Relaxed structures: Ir2Pd3

Shear strain was applied to Ir2Pd3 between [001] and [100]. The strain is the decrease of the right angle between them, in hundredths of a radian. Indices refer to the conventional cell of the ordered crystal (Immm). On the cubic axes of the simpler crystal in which Pd and Ir aren't told apart, [001] is of the type <110> and [100] is of the type <110>. Only the atoms relaxed in the strained cells.

Ir2Pd3 (Immm), +1.2% shear strain between [001] and [100], relaxed in PBEsol (VASP):
{"group": "C2/m", "cell": {"a": 13.798, "b": 3.872, "c": 2.72, "beta": 100.68}, "sites": [["Ir", "4i", 0.0972, 0.5, 0.5953], ["Pd", "2a", 0, 0, 0], ["Pd", "4i", 0.1996, 0, 0.1984]]}

Ir2Pd3 (Immm), +2.4% shear strain between [001] and [100], relaxed in PBEsol (VASP):
{"group": "C2/m", "cell": {"a": 13.767, "b": 3.872, "c": 2.72, "beta": 100.02}, "sites": [["Ir", "4i", 0.0972, 0.5, 0.5934], ["Pd", "2a", 0, 0, 0], ["Pd", "4i", 0.1996, 0, 0.197]]}

Ir2Pd3 (Immm), +3.6% shear strain between [001] and [100], relaxed in PBEsol (VASP):
{"group": "C2/m", "cell": {"a": 13.736, "b": 3.872, "c": 2.72, "beta": 99.35}, "sites": [["Ir", "4i", 0.0972, 0.5, 0.5914], ["Pd", "2a", 0, 0, 0], ["Pd", "4i", 0.1996, 0, 0.1958]]}
